HfZr3C2N2 (Cmmm)

This crystal was modelled from HfTi3N4 (Cmmm; itself made from TiN by substitution) by replacing Ti by Zr, then replacing 50% of the N by C in an ordered pattern.

Quantum ESPRESSO relaxed the cell in PBE, with PseudoDojo 0.4.1 norm-conserving PBE pseudopotentials, cutoffs of 80 Ry for the orbitals and 320 Ry for the density, and Gaussian smearing of 0.1 eV. A copy was also relaxed with the machine-learned potential PET-MAD-S 1.6.

Computing times, on virtual CPUs of a shared server
Method | k-points | One run
PBE (Quantum ESPRESSO) | 7×7×11 | 3 min on 8 CPUs
r2SCAN (VASP) | 7×7×11 | not given
PET-MAD-S 1.6 | n/a | under 1 s on 1 CPU
One run is the wall time to compute the 8-atom cell from scratch, at fixed geometry with those k-points, plus any analysis of its bands, orbitals and charges, which differs between methods.

The density of states is a broadened average over interpolated bands, and can be 20% or more from the value at the Fermi level itself. The formation energy's elemental references include diamond-cubic C.

The crystal is orthorhombic (Cmmm). Its primitive cell in JSON:
{"lattice_angstrom": [[0.0, -3.2838, -4.633], [0.0, -3.2838, 4.633], [-3.2818, 0.0, 0.0]], "species": ["C", "C", "N", "N", "Zr", "Zr", "Zr", "Hf"], "fractional": [[0.7513, 0.2487, 0.0], [0.2487, 0.7513, 0.0], [0.7547, 0.7547, 0.5], [0.2453, 0.2453, 0.5], [0.0, 0.5, 0.5], [0.5, 0.0, 0.5], [0.5, 0.5, 0.0], [0.0, 0.0, 0.0]]}

At 0 K, PET-MAD-S 1.6 finds no imaginary vibration in a supercell of 16 atoms. Its PBE energy of mixing from HfZr3N4 and HfZr3C4 in the Cmmm structure is −46 meV/atom.

Property | PBE | PET-MAD-S 1.6
Formation energy (eV/atom) | −1.393 | −1.573
Volume per atom (Å³) | 12.48 | 12.48
Bulk modulus (GPa) | n/a | 206
Density of states within 0.4 eV of E_F (states/eV per atom) | 0.25 | n/a

It has no band gap in PBE.